Relaxed structures: BeZn2Te3

Hydrostatic pressure was applied to BeZn2Te3. The atoms and the lattice relaxed at each pressure.

BeZn2Te3 (P3m1), relaxed in LDA+U (our DFT code):
{"group": "P3m1", "cell": {"a": 4.145, "c": 10.169}, "sites": [["Be", "1a", 0, 0, 0.4997], ["Te", "1a", 0, 0, 0.736], ["Te", "1b", "1/3", "2/3", 0.0822], ["Te", "1c", "2/3", "1/3", 0.4297], ["Zn", "1b", "1/3", "2/3", 0.8281], ["Zn", "1c", "2/3", "1/3", 0.1744]]}

BeZn2Te3 (P3m1), relaxed in r2SCAN+SOC (our DFT code):
{"group": "P3m1", "cell": {"a": 4.22, "c": 10.354}, "sites": [["Be", "1a", 0, 0, 0.5005], ["Te", "1a", 0, 0, 0.7366], ["Te", "1b", "1/3", "2/3", 0.0821], ["Te", "1c", "2/3", "1/3", 0.4289], ["Zn", "1b", "1/3", "2/3", 0.828], ["Zn", "1c", "2/3", "1/3", 0.1739]]}

BeZn2Te3 (P3m1), relaxed in HSEsol (our DFT code):
{"group": "P3m1", "cell": {"a": 4.181, "c": 10.275}, "sites": [["Be", "1a", 0, 0, 0.5002], ["Te", "1a", 0, 0, 0.7357], ["Te", "1b", "1/3", "2/3", 0.082], ["Te", "1c", "2/3", "1/3", 0.4297], ["Zn", "1b", "1/3", "2/3", 0.8279], ["Zn", "1c", "2/3", "1/3", 0.1745]]}

BeZn2Te3 (P3m1), at 0.5 GPa, relaxed in HSE06 (our DFT code):
{"group": "P3m1", "cell": {"a": 4.211, "c": 10.355}, "sites": [["Be", "1a", 0, 0, 0.5005], ["Te", "1a", 0, 0, 0.7348], ["Te", "1b", "1/3", "2/3", 0.0819], ["Te", "1c", "2/3", "1/3", 0.4303], ["Zn", "1b", "1/3", "2/3", 0.8275], ["Zn", "1c", "2/3", "1/3", 0.175]]}

BeZn2Te3 (P3m1), at 0.5 GPa, relaxed in PBEsol (VASP):
{"group": "P3m1", "cell": {"a": 4.174, "c": 10.245}, "sites": [["Be", "1a", 0, 0, 0.4996], ["Te", "1a", 0, 0, 0.7359], ["Te", "1b", "1/3", "2/3", 0.0821], ["Te", "1c", "2/3", "1/3", 0.4297], ["Zn", "1b", "1/3", "2/3", 0.8281], ["Zn", "1c", "2/3", "1/3", 0.1745]]}

BeZn2Te3 (P3m1), at 0.5 GPa, relaxed in r2SCAN (our DFT code):
{"group": "P3m1", "cell": {"a": 4.206, "c": 10.322}, "sites": [["Be", "1a", 0, 0, 0.5004], ["Te", "1a", 0, 0, 0.7365], ["Te", "1b", "1/3", "2/3", 0.0821], ["Te", "1c", "2/3", "1/3", 0.429], ["Zn", "1b", "1/3", "2/3", 0.8281], ["Zn", "1c", "2/3", "1/3", 0.174]]}

BeZn2Te3 (P3m1), at 0.5 GPa, relaxed in LDA+U (our DFT code):
{"group": "P3m1", "cell": {"a": 4.133, "c": 10.142}, "sites": [["Be", "1a", 0, 0, 0.4996], ["Te", "1a", 0, 0, 0.7359], ["Te", "1b", "1/3", "2/3", 0.0821], ["Te", "1c", "2/3", "1/3", 0.4298], ["Zn", "1b", "1/3", "2/3", 0.8281], ["Zn", "1c", "2/3", "1/3", 0.1745]]}

BeZn2Te3 (P3m1), at 0.5 GPa, relaxed in r2SCAN+SOC (our DFT code):
{"group": "P3m1", "cell": {"a": 4.206, "c": 10.324}, "sites": [["Be", "1a", 0, 0, 0.5004], ["Te", "1a", 0, 0, 0.7365], ["Te", "1b", "1/3", "2/3", 0.0821], ["Te", "1c", "2/3", "1/3", 0.429], ["Zn", "1b", "1/3", "2/3", 0.8281], ["Zn", "1c", "2/3", "1/3", 0.174]]}

BeZn2Te3 (P3m1), at 0.5 GPa, relaxed in HSEsol (our DFT code):
{"group": "P3m1", "cell": {"a": 4.168, "c": 10.248}, "sites": [["Be", "1a", 0, 0, 0.5], ["Te", "1a", 0, 0, 0.7356], ["Te", "1b", "1/3", "2/3", 0.082], ["Te", "1c", "2/3", "1/3", 0.4297], ["Zn", "1b", "1/3", "2/3", 0.828], ["Zn", "1c", "2/3", "1/3", 0.1747]]}

BeZn2Te3 (P3m1), at 1 GPa, relaxed in HSE06 (our DFT code):
{"group": "P3m1", "cell": {"a": 4.198, "c": 10.326}, "sites": [["Be", "1a", 0, 0, 0.5003], ["Te", "1a", 0, 0, 0.7347], ["Te", "1b", "1/3", "2/3", 0.0818], ["Te", "1c", "2/3", "1/3", 0.4304], ["Zn", "1b", "1/3", "2/3", 0.8276], ["Zn", "1c", "2/3", "1/3", 0.1752]]}

BeZn2Te3 (P3m1), at 1 GPa, relaxed in PBEsol (VASP):
{"group": "P3m1", "cell": {"a": 4.161, "c": 10.217}, "sites": [["Be", "1a", 0, 0, 0.4995], ["Te", "1a", 0, 0, 0.7358], ["Te", "1b", "1/3", "2/3", 0.0821], ["Te", "1c", "2/3", "1/3", 0.4298], ["Zn", "1b", "1/3", "2/3", 0.8281], ["Zn", "1c", "2/3", "1/3", 0.1747]]}

BeZn2Te3 (P3m1), at 1 GPa, relaxed in LDA+U (our DFT code):
{"group": "P3m1", "cell": {"a": 4.121, "c": 10.116}, "sites": [["Be", "1a", 0, 0, 0.4994], ["Te", "1a", 0, 0, 0.7357], ["Te", "1b", "1/3", "2/3", 0.0821], ["Te", "1c", "2/3", "1/3", 0.4299], ["Zn", "1b", "1/3", "2/3", 0.8282], ["Zn", "1c", "2/3", "1/3", 0.1747]]}

BeZn2Te3 (P3m1), at 1 GPa, relaxed in r2SCAN+SOC (our DFT code):
{"group": "P3m1", "cell": {"a": 4.193, "c": 10.295}, "sites": [["Be", "1a", 0, 0, 0.5002], ["Te", "1a", 0, 0, 0.7364], ["Te", "1b", "1/3", "2/3", 0.082], ["Te", "1c", "2/3", "1/3", 0.4291], ["Zn", "1b", "1/3", "2/3", 0.8281], ["Zn", "1c", "2/3", "1/3", 0.1742]]}

BeZn2Te3 (P3m1), at 1 GPa, relaxed in HSEsol (our DFT code):
{"group": "P3m1", "cell": {"a": 4.156, "c": 10.221}, "sites": [["Be", "1a", 0, 0, 0.4999], ["Te", "1a", 0, 0, 0.7355], ["Te", "1b", "1/3", "2/3", 0.082], ["Te", "1c", "2/3", "1/3", 0.4298], ["Zn", "1b", "1/3", "2/3", 0.828], ["Zn", "1c", "2/3", "1/3", 0.1748]]}

BeZn2Te3 (P3m1), at 1.5 GPa, relaxed in HSE06 (our DFT code):
{"group": "P3m1", "cell": {"a": 4.185, "c": 10.298}, "sites": [["Be", "1a", 0, 0, 0.5001], ["Te", "1a", 0, 0, 0.7346], ["Te", "1b", "1/3", "2/3", 0.0818], ["Te", "1c", "2/3", "1/3", 0.4305], ["Zn", "1b", "1/3", "2/3", 0.8277], ["Zn", "1c", "2/3", "1/3", 0.1753]]}

BeZn2Te3 (P3m1), at 1.5 GPa, relaxed in PBEsol (VASP):
{"group": "P3m1", "cell": {"a": 4.149, "c": 10.19}, "sites": [["Be", "1a", 0, 0, 0.4993], ["Te", "1a", 0, 0, 0.7357], ["Te", "1b", "1/3", "2/3", 0.0821], ["Te", "1c", "2/3", "1/3", 0.4299], ["Zn", "1b", "1/3", "2/3", 0.8282], ["Zn", "1c", "2/3", "1/3", 0.1749]]}

BeZn2Te3 (P3m1), at 1.5 GPa, relaxed in r2SCAN (our DFT code):
{"group": "P3m1", "cell": {"a": 4.181, "c": 10.266}, "sites": [["Be", "1a", 0, 0, 0.5001], ["Te", "1a", 0, 0, 0.7363], ["Te", "1b", "1/3", "2/3", 0.082], ["Te", "1c", "2/3", "1/3", 0.4291], ["Zn", "1b", "1/3", "2/3", 0.8282], ["Zn", "1c", "2/3", "1/3", 0.1743]]}

BeZn2Te3 (P3m1), at 1.5 GPa, relaxed in LDA+U (our DFT code):
{"group": "P3m1", "cell": {"a": 4.11, "c": 10.092}, "sites": [["Be", "1a", 0, 0, 0.4993], ["Te", "1a", 0, 0, 0.7356], ["Te", "1b", "1/3", "2/3", 0.0821], ["Te", "1c", "2/3", "1/3", 0.43], ["Zn", "1b", "1/3", "2/3", 0.8282], ["Zn", "1c", "2/3", "1/3", 0.1748]]}

BeZn2Te3 (P3m1), at 1.5 GPa, relaxed in r2SCAN+SOC (our DFT code):
{"group": "P3m1", "cell": {"a": 4.181, "c": 10.267}, "sites": [["Be", "1a", 0, 0, 0.5001], ["Te", "1a", 0, 0, 0.7362], ["Te", "1b", "1/3", "2/3", 0.082], ["Te", "1c", "2/3", "1/3", 0.4292], ["Zn", "1b", "1/3", "2/3", 0.8282], ["Zn", "1c", "2/3", "1/3", 0.1743]]}

BeZn2Te3 (P3m1), at 1.5 GPa, relaxed in TM (VASP):
{"group": "P3m1", "cell": {"a": 4.134, "c": 10.202}, "sites": [["Be", "1a", 0, 0, 0.4997], ["Te", "1a", 0, 0, 0.7354], ["Te", "1b", "1/3", "2/3", 0.0815], ["Te", "1c", "2/3", "1/3", 0.43], ["Zn", "1b", "1/3", "2/3", 0.8281], ["Zn", "1c", "2/3", "1/3", 0.1753]]}

BeZn2Te3 (P3m1), at 1.5 GPa, relaxed in HSEsol (our DFT code):
{"group": "P3m1", "cell": {"a": 4.144, "c": 10.195}, "sites": [["Be", "1a", 0, 0, 0.4997], ["Te", "1a", 0, 0, 0.7354], ["Te", "1b", "1/3", "2/3", 0.0819], ["Te", "1c", "2/3", "1/3", 0.4299], ["Zn", "1b", "1/3", "2/3", 0.8281], ["Zn", "1c", "2/3", "1/3", 0.175]]}

BeZn2Te3 (P3m1), at 2 GPa, relaxed in HSE06 (our DFT code):
{"group": "P3m1", "cell": {"a": 4.172, "c": 10.272}, "sites": [["Be", "1a", 0, 0, 0.5], ["Te", "1a", 0, 0, 0.7345], ["Te", "1b", "1/3", "2/3", 0.0818], ["Te", "1c", "2/3", "1/3", 0.4305], ["Zn", "1b", "1/3", "2/3", 0.8278], ["Zn", "1c", "2/3", "1/3", 0.1755]]}

BeZn2Te3 (P3m1), at 2 GPa, relaxed in PBEsol (VASP):
{"group": "P3m1", "cell": {"a": 4.137, "c": 10.164}, "sites": [["Be", "1a", 0, 0, 0.4991], ["Te", "1a", 0, 0, 0.7355], ["Te", "1b", "1/3", "2/3", 0.0821], ["Te", "1c", "2/3", "1/3", 0.43], ["Zn", "1b", "1/3", "2/3", 0.8282], ["Zn", "1c", "2/3", "1/3", 0.175]]}

BeZn2Te3 (P3m1), at 2 GPa, relaxed in r2SCAN (our DFT code):
{"group": "P3m1", "cell": {"a": 4.168, "c": 10.239}, "sites": [["Be", "1a", 0, 0, 0.4999], ["Te", "1a", 0, 0, 0.7362], ["Te", "1b", "1/3", "2/3", 0.082], ["Te", "1c", "2/3", "1/3", 0.4292], ["Zn", "1b", "1/3", "2/3", 0.8283], ["Zn", "1c", "2/3", "1/3", 0.1744]]}

BeZn2Te3 (P3m1), at 2 GPa, relaxed in LDA+U (our DFT code):
{"group": "P3m1", "cell": {"a": 4.099, "c": 10.068}, "sites": [["Be", "1a", 0, 0, 0.4991], ["Te", "1a", 0, 0, 0.7355], ["Te", "1b", "1/3", "2/3", 0.0821], ["Te", "1c", "2/3", "1/3", 0.4301], ["Zn", "1b", "1/3", "2/3", 0.8283], ["Zn", "1c", "2/3", "1/3", 0.175]]}

BeZn2Te3 (P3m1), at 2 GPa, relaxed in r2SCAN+SOC (our DFT code):
{"group": "P3m1", "cell": {"a": 4.169, "c": 10.241}, "sites": [["Be", "1a", 0, 0, 0.4999], ["Te", "1a", 0, 0, 0.7361], ["Te", "1b", "1/3", "2/3", 0.082], ["Te", "1c", "2/3", "1/3", 0.4292], ["Zn", "1b", "1/3", "2/3", 0.8283], ["Zn", "1c", "2/3", "1/3", 0.1744]]}

BeZn2Te3 (P3m1), at 2 GPa, relaxed in HSEsol (our DFT code):
{"group": "P3m1", "cell": {"a": 4.132, "c": 10.171}, "sites": [["Be", "1a", 0, 0, 0.4996], ["Te", "1a", 0, 0, 0.7352], ["Te", "1b", "1/3", "2/3", 0.0819], ["Te", "1c", "2/3", "1/3", 0.43], ["Zn", "1b", "1/3", "2/3", 0.8281], ["Zn", "1c", "2/3", "1/3", 0.1751]]}
